Relaxed structures: HfNi2Si2

The amount of Cu in HfNi2Si2 was varied, by putting it in place of one Ni atom in cells of 25 and 10 atoms. In each cell the atoms and the lattice relaxed.

HfNi2Si2 (I4/mmm), relaxed in optB88-vdW (VASP):
{"group": "I4/mmm", "cell": {"a": 3.761, "c": 9.657}, "sites": [["Hf", "2a", 0, 0, 0], ["Ni", "4d", 0, 0.5, 0.25], ["Si", "4e", 0, 0, 0.3807]]}

HfNi2Si2 (I4/mmm), relaxed in r2SCAN+rVV10 (our DFT code):
{"group": "I4/mmm", "cell": {"a": 3.713, "c": 9.611}, "sites": [["Hf", "2a", 0, 0, 0], ["Ni", "4d", 0, 0.5, 0.25], ["Si", "4e", 0, 0, 0.3806]]}

Cu substituting for Ni in HfNi2Si2 (I4/mmm), 10% Cu, relaxed in r2SCAN (our DFT code):
{"group": "I-4", "cell": {"a": 8.322, "c": 9.677}, "sites": [["Cu", "2d", 0, 0.5, 0.75], ["Hf", "2a", 0, 0, 0], ["Hf", "8g", 0.0997, 0.3003, 0.4984], ["Ni", "2c", 0, 0.5, 0.25], ["Ni", "8g", 0.0997, 0.799, 0.7489], ["Ni", "8g", 0.1001, 0.8004, 0.2511], ["Si", "4e", 0, 0, 0.381], ["Si", "8g", 0.1001, 0.2992, 0.1209], ["Si", "8g", 0.1015, 0.2959, 0.8837]]}

Cu substituting for Ni in HfNi2Si2 (I4/mmm), 10% Cu, relaxed in PBEsol (our DFT code):
{"group": "I-4", "cell": {"a": 8.292, "c": 9.667}, "sites": [["Cu", "2d", 0, 0.5, 0.75], ["Hf", "2a", 0, 0, 0], ["Hf", "8g", 0.0997, 0.3003, 0.4984], ["Ni", "2c", 0, 0.5, 0.25], ["Ni", "8g", 0.0997, 0.799, 0.7489], ["Ni", "8g", 0.1001, 0.8003, 0.2511], ["Si", "4e", 0, 0, 0.3812], ["Si", "8g", 0.1, 0.2992, 0.1207], ["Si", "8g", 0.1014, 0.296, 0.8838]]}

Cu substituting for Ni in HfNi2Si2 (I4/mmm), 10% Cu, relaxed in r2SCAN+rVV10 (our DFT code):
{"group": "I-4", "cell": {"a": 8.298, "c": 9.663}, "sites": [["Cu", "2d", 0, 0.5, 0.75], ["Hf", "2a", 0, 0, 0], ["Hf", "8g", 0.0996, 0.3004, 0.4985], ["Ni", "2c", 0, 0.5, 0.25], ["Ni", "8g", 0.0997, 0.799, 0.749], ["Ni", "8g", 0.1002, 0.8003, 0.2511], ["Si", "4e", 0, 0, 0.3811], ["Si", "8g", 0.1001, 0.2992, 0.1208], ["Si", "8g", 0.1015, 0.296, 0.8837]]}

Cu substituting for Ni in HfNi2Si2 (I4/mmm), 10% Cu, relaxed in HSE06 (our DFT code):
{"group": "I-4", "cell": {"a": 8.366, "c": 9.598}, "sites": [["Cu", "2d", 0, 0.5, 0.75], ["Hf", "2a", 0, 0, 0], ["Hf", "8g", 0.0997, 0.3004, 0.4983], ["Ni", "2c", 0, 0.5, 0.25], ["Ni", "8g", 0.0996, 0.7983, 0.7486], ["Ni", "8g", 0.0999, 0.8006, 0.2512], ["Si", "4e", 0, 0, 0.3797], ["Si", "8g", 0.1003, 0.2991, 0.1229], ["Si", "8g", 0.1019, 0.2948, 0.8833]]}

Cu substituting for Ni in HfNi2Si2 (I4/mmm), 25% Cu, relaxed in r2SCAN (our DFT code):
10
Lattice="-3.7159 3.7159 0 -3.7177 -3.7177 0 1.8589 1.8589 4.8834" pbc="T T T"
Hf -3.726 0.008 0
Hf -3.707 3.707 0
Si -1.897 -1.857 1.149
Si -1.82 1.856 1.149
Ni -1.858 0 2.442
Cu -3.716 1.858 2.442
Ni 0 1.858 2.442
Ni -1.858 3.716 2.442
Si -3.715 -0.039 3.735
Si -0.002 0.038 3.735

Cu substituting for Ni in HfNi2Si2 (I4/mmm), 25% Cu, relaxed in PBEsol (our DFT code):
10
Lattice="-3.702 3.702 0 -3.7028 -3.7028 0 1.8514 1.8514 4.8786" pbc="T T T"
Hf -3.711 0.008 0
Hf -3.693 3.693 0
Si -1.888 -1.85 1.145
Si -1.814 1.849 1.145
Ni -1.851 0 2.439
Cu -3.702 1.851 2.439
Ni 0 1.851 2.439
Ni -1.851 3.702 2.439
Si -3.701 -0.037 3.733
Si -0.002 0.037 3.733

Cu substituting for Ni in HfNi2Si2 (I4/mmm), 25% Cu, relaxed in optB88-vdW (VASP):
10
Lattice="-3.7497 3.7497 0 -3.7528 -3.7528 0 1.8764 1.8764 4.9092" pbc="T T T"
Hf -3.76 0.008 0
Hf -3.741 3.741 0
Si -1.916 -1.875 1.15
Si -1.835 1.873 1.15
Ni -1.876 -0.001 2.455
Cu -3.75 1.874 2.455
Ni 0.001 1.876 2.455
Ni -1.874 3.75 2.455
Si -3.749 -0.041 3.759
Si -0.002 0.039 3.759

Cu substituting for Ni in HfNi2Si2 (I4/mmm), 25% Cu, relaxed in r2SCAN+rVV10 (our DFT code):
10
Lattice="-3.7058 3.7058 0 -3.7069 -3.7069 0 1.8535 1.8535 4.8753" pbc="T T T"
Hf -3.716 0.009 0
Hf -3.696 3.696 0
Si -1.891 -1.851 1.146
Si -1.816 1.851 1.146
Ni -1.853 0 2.438
Cu -3.706 1.853 2.438
Ni 0 1.853 2.438
Ni -1.853 3.706 2.438
Si -3.704 -0.038 3.73
Si -0.002 0.037 3.73

Cu substituting for Ni in HfNi2Si2 (I4/mmm), 25% Cu, relaxed in HSE06 (our DFT code):
10
Lattice="-3.7285 3.7285 0 -3.7395 -3.7395 0 1.8697 1.8697 4.857" pbc="T T T"
Hf -3.745 0.005 0
Hf -3.718 3.718 0
Si -1.917 -1.867 1.15
Si -1.817 1.861 1.15
Ni -1.867 -0.003 2.429
Cu -3.731 1.862 2.429
Ni 0.003 1.867 2.429
Ni -1.862 3.731 2.429
Si -3.731 -0.053 3.707
Si -0.003 0.047 3.707
